Relaxed structures: SnZnO2

In SnZnO2, every Sn atom was replaced by Cu, Ge or Pb. Each began in the structure of SnZnO2, and the atoms and the lattice relaxed within its symmetry.

SnZnO2 (Pmma), unstable to distortion according to a learned potential, relaxed in rVV10:
{"group": "Pmma", "cell": {"a": 5.577, "b": 5.593, "c": 4.682}, "sites": [["O", "4g", 0, 0.2518, 0], ["Sn", "2f", 0.25, 0.5, 0.243], ["Zn", "2e", 0.25, 0, 0.9089]]}

CuZnO2 (Pmma), relaxed in rVV10:
{"group": "Pmma", "cell": {"a": 5.618, "b": 5.622, "c": 3.375}, "sites": [["Cu", "2f", 0.25, 0.5, 0.0012], ["O", "4g", 0, 0.2535, 0], ["Zn", "2e", 0.25, 0, 0.998]]}

GeZnO2 (Pmma), unstable to distortion according to a learned potential, relaxed in rVV10:
{"group": "Pmma", "cell": {"a": 5.404, "b": 5.445, "c": 4.26}, "sites": [["Ge", "2f", 0.25, 0.5, 0.2306], ["O", "4g", 0, 0.2603, 0], ["Zn", "2e", 0.25, 0, 0.8812]]}

PbZnO2 (Pmma), unstable to distortion according to a learned potential, relaxed in rVV10:
{"group": "Pmma", "cell": {"a": 5.764, "b": 5.801, "c": 4.368}, "sites": [["O", "4g", 0, 0.2407, 0], ["Pb", "2f", 0.25, 0.5, 0.2711], ["Zn", "2e", 0.25, 0, 0.9326]]}

PbZnO2 (Pmma), held on the lattice of SnZnO2, relaxed in rVV10:
{"group": "Pmma", "cell": {"a": 5.576, "b": 5.592, "c": 4.681}, "sites": [["O", "4g", 0, 0.2467, 0], ["Pb", "2f", 0.25, 0.5, 0.2677], ["Zn", "2e", 0.25, 0, 0.9159]]}
